Relaxed structures: Cs3Li2I5

In Cs3Li2I5, every Cs atom was replaced by Na, K or Rb. Each began in the structure of Cs3Li2I5, and the atoms and the lattice relaxed within its symmetry.

Na3Li2I5 (Imm2), relaxed in PBEsol (our DFT code):
{"group": "Imm2", "cell": {"a": 4.181, "b": 21.164, "c": 7.447}, "sites": [["I", "2b", 0, 0.5, 0.0895], ["I", "4d", 0, 0.2889, 0.0794], ["I", "4d", 0, 0.4007, 0.5946], ["Li", "4d", 0, 0.2843, 0.4518], ["Na", "2a", 0, 0, 0.9223], ["Na", "4d", 0, 0.1024, 0.4179]]}

Na3Li2I5 (Imm2), relaxed in PBEsol+D3(BJ) (SIESTA):
{"group": "Imm2", "cell": {"a": 4.119, "b": 20.808, "c": 7.302}, "sites": [["I", "2b", 0, 0.5, 0.0896], ["I", "4d", 0, 0.2914, 0.0781], ["I", "4d", 0, 0.4017, 0.5948], ["Li", "4d", 0, 0.2844, 0.4519], ["Na", "2a", 0, 0, 0.9205], ["Na", "4d", 0, 0.1023, 0.4198]]}

K3Li2I5 (Imm2), relaxed in PBEsol (our DFT code):
{"group": "Imm2", "cell": {"a": 4.443, "b": 22.827, "c": 7.562}, "sites": [["I", "2a", 0, 0, 0.0651], ["I", "4d", 0, 0.1046, 0.5766], ["I", "4d", 0, 0.2235, 0.092], ["K", "2b", 0, 0.5, 0.9201], ["K", "4d", 0, 0.3885, 0.4269], ["Li", "4d", 0, 0.2151, 0.4615]]}

Rb3Li2I5 (Immm), relaxed in PBEsol+D3(BJ) (SIESTA):
{"group": "Immm", "cell": {"a": 4.364, "b": 5.942, "c": 26.799}, "sites": [["I", "2b", 0, 0.5, 0.5], ["I", "4i", 0, 0, 0.3887], ["I", "4j", 0, 0.5, 0.2797], ["Li", "4i", 0, 0, 0.2852], ["Rb", "2d", 0, 0.5, 0], ["Rb", "4i", 0, 0, 0.1139]]}

Rb3Li2I5 (Imm2), held on the lattice of Cs3Li2I5, relaxed in r2SCAN (our DFT code):
{"group": "Imm2", "cell": {"a": 4.707, "b": 27.368, "c": 6.636}, "sites": [["I", "2a", 0, 0, 0.016], ["I", "4d", 0, 0.1144, 0.5208], ["I", "4d", 0, 0.2269, 0.043], ["Li", "4d", 0, 0.2162, 0.4669], ["Rb", "2b", 0, 0.5, 0.0103], ["Rb", "4d", 0, 0.3831, 0.5057]]}

Rb3Li2I5 (Imm2), held on the lattice of Cs3Li2I5, relaxed in PBEsol (our DFT code):
{"group": "Imm2", "cell": {"a": 4.631, "b": 27.154, "c": 6.348}, "sites": [["I", "2b", 0, 0.5, 0.0139], ["I", "4d", 0, 0.2747, 0.0298], ["I", "4d", 0, 0.3862, 0.5167], ["Li", "4d", 0, 0.2838, 0.4799], ["Rb", "2a", 0, 0, 0.0122], ["Rb", "4d", 0, 0.1167, 0.5102]]}
